Mg3Lu4Al (P4/mmm)

Mg3Lu4Al was derived from Mg3Sc4Al (P4/mmm) by replacing Sc by Lu.

We optimised the atoms and lattice with plane-wave r2SCAN in our DFT code, keeping the symmetry. For comparison we relaxed it with the hybrid HSE06 (our DFT code), PBEsol (our DFT code) and the machine-learned potential SevenNet-0.

Computing times, on virtual CPUs of a shared AMD EPYC server
Method | k-points | One run
r2SCAN (our DFT code) | 11×11×3 | 70 s on 1 CPU
PBEsol (our DFT code) | 11×11×3 | 44 s on 1 CPU
SCAN (VASP) | 11×11×3 | not given
MS-B86bl (VASP) | 11×11×3 | not given
HSE06 (our DFT code) | 9×9×3 | 1.8 min on 8 CPUs
SevenNet-0 | n/a | under 1 s on 1 CPU
One run is the wall time to compute the 8-atom cell from scratch, at fixed geometry with those k-points, plus any analysis of its bands, orbitals and charges, which differs between methods.

HSE06 tends to make a metal's bands too wide and its moments too large, so a GGA is often nearer to measurement. The density of states is a broadened average over interpolated bands, and can be 20% or more from the value at the Fermi level itself.

The crystal is tetragonal (P4/mmm). Its primitive cell in POSCAR format:
Mg3Lu4Al
1.0
3.6466 0 0
0 3.6466 0
0 0 14.7278
Mg Al Lu
3 1 4
Direct
0.5 0.5 0
0.5 0.5 0.2571
0.5 0.5 0.7429
0.5 0.5 0.5
0 0 0.1292
0 0 0.8708
0 0 0.3852
0 0 0.6148

Property | Method and value
Formation energy (eV/atom) | r2SCAN gives −0.158, HSE06 gives −0.177, PBEsol gives −0.121, SevenNet-0 gives −0.132
Volume per atom (Å³) | r2SCAN gives 24.48, HSE06 gives 25.03, PBEsol gives 23.79, SevenNet-0 gives 24.88
Bulk modulus (GPa) | r2SCAN gives 53, HSE06 gives 51, PBEsol gives 52, SevenNet-0 gives 48
Density of states at E_F (states/eV per atom) | r2SCAN gives 0.72, HSE06 gives 0.56, PBEsol gives 0.83
Shear modulus (GPa) | r2SCAN gives 34, HSE06 gives 36, PBEsol gives 30, SevenNet-0 gives 14
Debye temperature from elasticity (K) | r2SCAN gives 256, HSE06 gives 261, PBEsol gives 237, SevenNet-0 gives 169

It has no band gap in r2SCAN, and the states at the Fermi level are mainly Lu d. It has none in HSE06 either.

At 0 K, PBEsol finds no imaginary vibration at the zone centre.